Relaxed structures: IrRh2Co2Ni3

In IrRh2Co2Ni3, every Ni atom was replaced by Fe, Cu or Pt. Each began in the structure of IrRh2Co2Ni3, and the atoms and the lattice relaxed within its symmetry.

IrRh2Co2Ni3 (Fmmm), spin-polarized, relaxed in PBEsol (VASP):
{"group": "Fmmm", "cell": {"a": 7.082, "b": 7.284, "c": 7.322}, "sites": [["Co", "8d", 0.25, 0, 0.25], ["Ir", "4b", 0, 0, 0.5], ["Ni", "4a", 0, 0, 0], ["Ni", "8e", 0.25, 0.25, 0], ["Rh", "8c", 0, 0.25, 0.25]]}

IrRh2Co2Pt3 (Fmmm), held on the lattice of IrRh2Co2Ni3, spin-polarized, relaxed in PBEsol (VASP):
{"group": "Fmmm", "cell": {"a": 7.082, "b": 7.284, "c": 7.322}, "sites": [["Co", "8d", 0.25, 0, 0.25], ["Ir", "4b", 0, 0, 0.5], ["Pt", "4a", 0, 0, 0], ["Pt", "8e", 0.25, 0.25, 0], ["Rh", "8c", 0, 0.25, 0.25]]}
